Relaxed structures: MgSiP2

In MgSiP2, one Mg atom in 16 was replaced by Cu, Ga or Au. All runs used one cell of 64 atoms, in which the atoms and the lattice relaxed.

MgSiP2 (I-42d), relaxed in HSE06 (our DFT code):
{"group": "I-42d", "cell": {"a": 5.716, "c": 10.185}, "sites": [["Mg", "4a", 0, 0, 0], ["P", "8d", 0.207, 0.75, 0.625], ["Si", "4b", 0, 0, 0.5]]}

MgSiP2 (I-42d), relaxed in HSE03 (VASP):
{"group": "I-42d", "cell": {"a": 5.714, "c": 10.182}, "sites": [["Mg", "4a", 0, 0, 0], ["P", "8d", 0.2069, 0.75, 0.625], ["Si", "4b", 0, 0, 0.5]]}

Cu substituting for Mg in MgSiP2 (I-42d), 1 in 16, spin-polarized, relaxed in r2SCAN (our DFT code):
{"group": "I-4", "cell": {"a": 11.404, "c": 20.341}, "sites": [["Cu", "2a", 0, 0, 0], ["Mg", "2b", 0, 0, 0.5], ["Mg", "4f", 0, 0.5, 0.5004], ["Mg", "8g", 0.0003, 0.246, 0.1222], ["Mg", "8g", 0.0006, 0.2502, 0.6258], ["Mg", "8g", 0.2495, 0.2499, 0.2507], ["P", "8g", 0.1028, 0.1252, 0.313], ["P", "8g", 0.103, 0.6275, 0.813], ["P", "8g", 0.1042, 0.1247, 0.8124], ["P", "8g", 0.1062, 0.6235, 0.3132], ["P", "8g", 0.1166, 0.8608, 0.944], ["P", "8g", 0.1244, 0.3544, 0.4373], ["P", "8g", 0.1259, 0.3542, 0.9371], ["P", "8g", 0.1276, 0.8522, 0.4375], ["Si", "2c", 0, 0.5, 0.25], ["Si", "2d", 0, 0.5, 0.75], ["Si", "4e", 0, 0, 0.2499], ["Si", "8g", 0.0009, 0.2472, 0.8769], ["Si", "8g", 0.0014, 0.7491, 0.375], ["Si", "8g", 0.2476, 0.7515, 0.0007]]}

Cu substituting for Mg in MgSiP2 (I-42d), 1 in 16, spin-polarized, relaxed in PBEsol (our DFT code):
{"group": "I-4", "cell": {"a": 11.418, "c": 20.126}, "sites": [["Cu", "2d", 0, 0.5, 0.75], ["Mg", "2c", 0, 0.5, 0.25], ["Mg", "4e", 0, 0, 0.2507], ["Mg", "8g", 0.0004, 0.7454, 0.8718], ["Mg", "8g", 0.0007, 0.7504, 0.376], ["Mg", "8g", 0.2492, 0.7499, 0.0006], ["P", "8g", 0.1027, 0.128, 0.5629], ["P", "8g", 0.1027, 0.6253, 0.0632], ["P", "8g", 0.1045, 0.6247, 0.5621], ["P", "8g", 0.1065, 0.1231, 0.0633], ["P", "8g", 0.1148, 0.3624, 0.6945], ["P", "8g", 0.1245, 0.8547, 0.1875], ["P", "8g", 0.1261, 0.854, 0.687], ["P", "8g", 0.128, 0.352, 0.1875], ["Si", "2a", 0, 0, 0], ["Si", "2b", 0, 0, 0.5], ["Si", "4f", 0, 0.5, 0.0002], ["Si", "8g", 0.0011, 0.7466, 0.627], ["Si", "8g", 0.0015, 0.2488, 0.1251], ["Si", "8g", 0.2468, 0.2523, 0.7504]]}

Cu substituting for Mg in MgSiP2 (I-42d), 1 in 16, spin-polarized, relaxed in r2SCAN+D3(BJ) (our DFT code):
{"group": "I-4", "cell": {"a": 11.362, "c": 20.186}, "sites": [["Cu", "2a", 0, 0, 0], ["Mg", "2b", 0, 0, 0.5], ["Mg", "4f", 0, 0.5, 0.5004], ["Mg", "8g", 0.0004, 0.2459, 0.1221], ["Mg", "8g", 0.0006, 0.2502, 0.6259], ["Mg", "8g", 0.2495, 0.2499, 0.2507], ["P", "8g", 0.103, 0.1252, 0.313], ["P", "8g", 0.1032, 0.6276, 0.8129], ["P", "8g", 0.1045, 0.1246, 0.8125], ["P", "8g", 0.1066, 0.6234, 0.3132], ["P", "8g", 0.1164, 0.8611, 0.9441], ["P", "8g", 0.1243, 0.3547, 0.4373], ["P", "8g", 0.1259, 0.3545, 0.9371], ["P", "8g", 0.1276, 0.8525, 0.4375], ["Si", "2c", 0, 0.5, 0.25], ["Si", "2d", 0, 0.5, 0.75], ["Si", "4e", 0, 0, 0.2499], ["Si", "8g", 0.0009, 0.2471, 0.8769], ["Si", "8g", 0.0015, 0.7491, 0.375], ["Si", "8g", 0.2476, 0.7515, 0.0007]]}

Cu substituting for Mg in MgSiP2 (I-42d), 1 in 16, spin-polarized, relaxed in HSE06 (our DFT code):
{"group": "I-4", "cell": {"a": 11.4, "c": 20.314}, "sites": [["Cu", "2d", 0, 0.5, 0.75], ["Mg", "2c", 0, 0.5, 0.25], ["Mg", "4e", 0, 0, 0.2502], ["Mg", "8g", 0.0006, 0.7462, 0.872], ["Mg", "8g", 0.0006, 0.7501, 0.376], ["Mg", "8g", 0.2496, 0.7501, 0.0008], ["P", "8g", 0.1025, 0.6251, 0.0628], ["P", "8g", 0.1029, 0.1275, 0.5629], ["P", "8g", 0.104, 0.6246, 0.5628], ["P", "8g", 0.1061, 0.1235, 0.0631], ["P", "8g", 0.1176, 0.3593, 0.6941], ["P", "8g", 0.1242, 0.8539, 0.1871], ["P", "8g", 0.1259, 0.8544, 0.6871], ["P", "8g", 0.1273, 0.3524, 0.1874], ["Si", "2a", 0, 0, 0], ["Si", "2b", 0, 0, 0.5], ["Si", "4f", 0, 0.5, 0.5003], ["Si", "8g", 0.0008, 0.7475, 0.627], ["Si", "8g", 0.0016, 0.2493, 0.1248], ["Si", "8g", 0.2484, 0.2508, 0.751]]}

Cu substituting for Mg in MgSiP2 (I-42d), 1 in 16, spin-polarized, relaxed in HSE03 (VASP):
{"group": "I-4", "cell": {"a": 11.395, "c": 20.305}, "sites": [["Cu", "2d", 0, 0.5, 0.75], ["Mg", "2c", 0, 0.5, 0.25], ["Mg", "4e", 0, 0, 0.2502], ["Mg", "8g", 0.0005, 0.7462, 0.8721], ["Mg", "8g", 0.0006, 0.7501, 0.376], ["Mg", "8g", 0.2496, 0.7501, 0.0008], ["P", "8g", 0.1025, 0.6252, 0.0628], ["P", "8g", 0.1028, 0.1275, 0.5629], ["P", "8g", 0.1039, 0.6246, 0.5628], ["P", "8g", 0.1061, 0.1235, 0.0631], ["P", "8g", 0.1177, 0.3592, 0.6939], ["P", "8g", 0.1242, 0.8539, 0.1871], ["P", "8g", 0.1259, 0.8543, 0.6871], ["P", "8g", 0.1273, 0.3524, 0.1874], ["Si", "2a", 0, 0, 0], ["Si", "2b", 0, 0, 0.5], ["Si", "4f", 0, 0.5, 0.5003], ["Si", "8g", 0.0008, 0.7476, 0.6269], ["Si", "8g", 0.0015, 0.2493, 0.1248], ["Si", "8g", 0.2484, 0.2508, 0.7509]]}

Ga substituting for Mg in MgSiP2 (I-42d), 1 in 16, relaxed in r2SCAN (our DFT code):
{"group": "I-4", "cell": {"a": 11.42, "c": 20.368}, "sites": [["Ga", "2d", 0, 0.5, 0.75], ["Mg", "2c", 0, 0.5, 0.25], ["Mg", "4e", 0, 0, 0.2504], ["Mg", "8g", 0.0006, 0.7501, 0.375], ["Mg", "8g", 0.0007, 0.2497, 0.8753], ["Mg", "8g", 0.2492, 0.7496, 0.9999], ["P", "8g", 0.1033, 0.1268, 0.563], ["P", "8g", 0.1039, 0.6249, 0.063], ["P", "8g", 0.1039, 0.125, 0.0628], ["P", "8g", 0.1047, 0.6245, 0.5616], ["P", "8g", 0.1207, 0.3591, 0.6891], ["P", "8g", 0.1249, 0.8544, 0.1876], ["P", "8g", 0.1251, 0.8533, 0.6873], ["P", "8g", 0.1266, 0.3525, 0.1878], ["Si", "2a", 0, 0, 0], ["Si", "2b", 0, 0, 0.5], ["Si", "4f", 0, 0.5, 0.0007], ["Si", "8g", 0.0001, 0.2503, 0.1254], ["Si", "8g", 0.0021, 0.748, 0.625], ["Si", "8g", 0.2484, 0.2512, 0.7506]]}

Ga substituting for Mg in MgSiP2 (I-42d), 1 in 16, relaxed in PBEsol (our DFT code):
{"group": "I-4", "cell": {"a": 11.443, "c": 20.131}, "sites": [["Ga", "2d", 0, 0.5, 0.75], ["Mg", "2c", 0, 0.5, 0.25], ["Mg", "4e", 0, 0, 0.2506], ["Mg", "8g", 0.0006, 0.7501, 0.375], ["Mg", "8g", 0.0008, 0.2497, 0.8756], ["Mg", "8g", 0.2491, 0.7495, 0.9998], ["P", "8g", 0.1032, 0.1269, 0.5631], ["P", "8g", 0.1038, 0.1251, 0.0628], ["P", "8g", 0.1039, 0.625, 0.0631], ["P", "8g", 0.1048, 0.6245, 0.5613], ["P", "8g", 0.1204, 0.3598, 0.689], ["P", "8g", 0.1249, 0.8546, 0.1877], ["P", "8g", 0.1252, 0.8532, 0.6872], ["P", "8g", 0.1271, 0.3524, 0.1878], ["Si", "2a", 0, 0, 0], ["Si", "2b", 0, 0, 0.5], ["Si", "4f", 0, 0.5, 0.0009], ["Si", "8g", 0.0001, 0.2503, 0.1255], ["Si", "8g", 0.0023, 0.7478, 0.6249], ["Si", "8g", 0.2479, 0.2516, 0.7505]]}

Ga substituting for Mg in MgSiP2 (I-42d), 1 in 16, relaxed in r2SCAN+D3(BJ) (our DFT code):
{"group": "I-4", "cell": {"a": 11.381, "c": 20.2}, "sites": [["Ga", "2d", 0, 0.5, 0.75], ["Mg", "2c", 0, 0.5, 0.25], ["Mg", "4e", 0, 0, 0.2505], ["Mg", "8g", 0.0007, 0.7502, 0.375], ["Mg", "8g", 0.0007, 0.2497, 0.8754], ["Mg", "8g", 0.2491, 0.7496, 0.9999], ["P", "8g", 0.1035, 0.1269, 0.563], ["P", "8g", 0.1042, 0.1251, 0.0628], ["P", "8g", 0.1042, 0.6248, 0.0631], ["P", "8g", 0.1051, 0.6244, 0.5615], ["P", "8g", 0.1206, 0.3596, 0.6891], ["P", "8g", 0.1249, 0.8547, 0.1876], ["P", "8g", 0.1251, 0.8535, 0.6873], ["P", "8g", 0.1268, 0.3528, 0.1878], ["Si", "2a", 0, 0, 0], ["Si", "2b", 0, 0, 0.5], ["Si", "4f", 0, 0.5, 0.0008], ["Si", "8g", 0.0001, 0.2503, 0.1255], ["Si", "8g", 0.0022, 0.748, 0.6249], ["Si", "8g", 0.2483, 0.2513, 0.7505]]}

Ga substituting for Mg in MgSiP2 (I-42d), 1 in 16, relaxed in HSE06 (our DFT code):
{"group": "I-4", "cell": {"a": 11.41, "c": 20.348}, "sites": [["Ga", "2a", 0, 0, 0], ["Mg", "2b", 0, 0, 0.5], ["Mg", "4f", 0, 0.5, 0.5004], ["Mg", "8g", 0.0006, 0.2501, 0.625], ["Mg", "8g", 0.0007, 0.7495, 0.1254], ["Mg", "8g", 0.2492, 0.2496, 0.2499], ["P", "8g", 0.1031, 0.6269, 0.813], ["P", "8g", 0.1037, 0.6251, 0.3127], ["P", "8g", 0.1037, 0.1249, 0.313], ["P", "8g", 0.1046, 0.1244, 0.8116], ["P", "8g", 0.1209, 0.8589, 0.939], ["P", "8g", 0.1249, 0.3542, 0.4376], ["P", "8g", 0.1251, 0.3532, 0.9373], ["P", "8g", 0.1267, 0.8525, 0.4377], ["Si", "2c", 0, 0.5, 0.25], ["Si", "2d", 0, 0.5, 0.75], ["Si", "4e", 0, 0, 0.2507], ["Si", "8g", 0.0001, 0.7503, 0.3754], ["Si", "8g", 0.002, 0.2481, 0.8749], ["Si", "8g", 0.2484, 0.7512, 0.0006]]}

Au substituting for Mg in MgSiP2 (I-42d), 1 in 16, spin-polarized, relaxed in r2SCAN (our DFT code):
{"group": "I-4", "cell": {"a": 11.438, "c": 20.321}, "sites": [["Au", "2d", 0, 0.5, 0.75], ["Mg", "2c", 0, 0.5, 0.25], ["Mg", "4e", 0, 0, 0.2499], ["Mg", "8g", 0.0002, 0.25, 0.3759], ["Mg", "8g", 0.0006, 0.2533, 0.8728], ["Mg", "8g", 0.2499, 0.7501, 0.0003], ["P", "8g", 0.1028, 0.6254, 0.0623], ["P", "8g", 0.1031, 0.1264, 0.5629], ["P", "8g", 0.1037, 0.6252, 0.5627], ["P", "8g", 0.1058, 0.1236, 0.063], ["P", "8g", 0.1223, 0.3555, 0.6915], ["P", "8g", 0.1239, 0.8536, 0.187], ["P", "8g", 0.1259, 0.8543, 0.6876], ["P", "8g", 0.126, 0.3538, 0.187], ["Si", "2a", 0, 0, 0], ["Si", "2b", 0, 0, 0.5], ["Si", "4f", 0, 0.5, 0.5005], ["Si", "8g", 0.0008, 0.7489, 0.6265], ["Si", "8g", 0.0013, 0.2495, 0.1245], ["Si", "8g", 0.2488, 0.75, 0.2493]]}

Au substituting for Mg in MgSiP2 (I-42d), 1 in 16, spin-polarized, relaxed in PBEsol (our DFT code):
{"group": "I-4", "cell": {"a": 11.454, "c": 20.106}, "sites": [["Au", "2d", 0, 0.5, 0.75], ["Mg", "2c", 0, 0.5, 0.25], ["Mg", "4e", 0, 0, 0.2502], ["Mg", "8g", 0.0001, 0.2496, 0.3762], ["Mg", "8g", 0.0008, 0.2537, 0.8724], ["Mg", "8g", 0.2496, 0.75, 0.0001], ["P", "8g", 0.1027, 0.127, 0.5628], ["P", "8g", 0.1028, 0.6255, 0.0624], ["P", "8g", 0.104, 0.6251, 0.5623], ["P", "8g", 0.1061, 0.1231, 0.0632], ["P", "8g", 0.1212, 0.3565, 0.6919], ["P", "8g", 0.1238, 0.8538, 0.1872], ["P", "8g", 0.1261, 0.8541, 0.6876], ["P", "8g", 0.1263, 0.3538, 0.1869], ["Si", "2a", 0, 0, 0], ["Si", "2b", 0, 0, 0.5], ["Si", "4f", 0, 0.5, 0.5003], ["Si", "8g", 0.0012, 0.7483, 0.6265], ["Si", "8g", 0.0014, 0.2493, 0.1245], ["Si", "8g", 0.249, 0.7505, 0.2495]]}

Au substituting for Mg in MgSiP2 (I-42d), 1 in 16, spin-polarized, relaxed in r2SCAN+D3(BJ) (our DFT code):
{"group": "I-4", "cell": {"a": 11.397, "c": 20.161}, "sites": [["Au", "2d", 0, 0.5, 0.75], ["Mg", "2c", 0, 0.5, 0.25], ["Mg", "4e", 0, 0, 0.25], ["Mg", "8g", 0.0002, 0.2499, 0.376], ["Mg", "8g", 0.0006, 0.2533, 0.8725], ["Mg", "8g", 0.2498, 0.7501, 0.0003], ["P", "8g", 0.1031, 0.6254, 0.0623], ["P", "8g", 0.1033, 0.1265, 0.5629], ["P", "8g", 0.1041, 0.6251, 0.5627], ["P", "8g", 0.1062, 0.1234, 0.063], ["P", "8g", 0.1224, 0.3555, 0.6915], ["P", "8g", 0.1238, 0.8539, 0.187], ["P", "8g", 0.1259, 0.8545, 0.6876], ["P", "8g", 0.126, 0.3542, 0.187], ["Si", "2a", 0, 0, 0], ["Si", "2b", 0, 0, 0.5], ["Si", "4f", 0, 0.5, 0.5004], ["Si", "8g", 0.0009, 0.7488, 0.6265], ["Si", "8g", 0.0014, 0.2494, 0.1245], ["Si", "8g", 0.2486, 0.75, 0.2493]]}

Au substituting for Mg in MgSiP2 (I-42d), 1 in 16, spin-polarized, relaxed in HSE06 (our DFT code):
{"group": "I-4", "cell": {"a": 11.427, "c": 20.302}, "sites": [["Au", "2d", 0, 0.5, 0.75], ["Mg", "2c", 0, 0.5, 0.25], ["Mg", "4e", 0, 0, 0.2498], ["Mg", "8g", 0.0001, 0.2499, 0.376], ["Mg", "8g", 0.0004, 0.2533, 0.8726], ["Mg", "8g", 0.2499, 0.2499, 0.9996], ["P", "8g", 0.1026, 0.6253, 0.0622], ["P", "8g", 0.1029, 0.1265, 0.5628], ["P", "8g", 0.1036, 0.6251, 0.5629], ["P", "8g", 0.1057, 0.1235, 0.063], ["P", "8g", 0.1225, 0.355, 0.6917], ["P", "8g", 0.1238, 0.8534, 0.1869], ["P", "8g", 0.1259, 0.8543, 0.6875], ["P", "8g", 0.126, 0.3537, 0.1871], ["Si", "2a", 0, 0, 0], ["Si", "2b", 0, 0, 0.5], ["Si", "4f", 0, 0.5, 0.5005], ["Si", "8g", 0.0008, 0.7489, 0.6266], ["Si", "8g", 0.0014, 0.2496, 0.1245], ["Si", "8g", 0.2486, 0.7498, 0.2491]]}

Au substituting for Mg in MgSiP2 (I-42d), 1 in 16, spin-polarized, relaxed in HSE03 (VASP):
{"group": "I-4", "cell": {"a": 11.422, "c": 20.295}, "sites": [["Au", "2d", 0, 0.5, 0.75], ["Mg", "2c", 0, 0.5, 0.25], ["Mg", "4e", 0, 0, 0.2498], ["Mg", "8g", 0.0001, 0.2499, 0.376], ["Mg", "8g", 0.0005, 0.2533, 0.8727], ["Mg", "8g", 0.2499, 0.2499, 0.9997], ["P", "8g", 0.1026, 0.6254, 0.0622], ["P", "8g", 0.1029, 0.1265, 0.5628], ["P", "8g", 0.1035, 0.6252, 0.5628], ["P", "8g", 0.1056, 0.1235, 0.063], ["P", "8g", 0.1225, 0.355, 0.6916], ["P", "8g", 0.1239, 0.8533, 0.187], ["P", "8g", 0.1259, 0.8542, 0.6876], ["P", "8g", 0.126, 0.3537, 0.187], ["Si", "2a", 0, 0, 0], ["Si", "2b", 0, 0, 0.5], ["Si", "4f", 0, 0.5, 0.5005], ["Si", "8g", 0.0008, 0.7489, 0.6265], ["Si", "8g", 0.0014, 0.2496, 0.1245], ["Si", "8g", 0.2486, 0.7499, 0.2492]]}
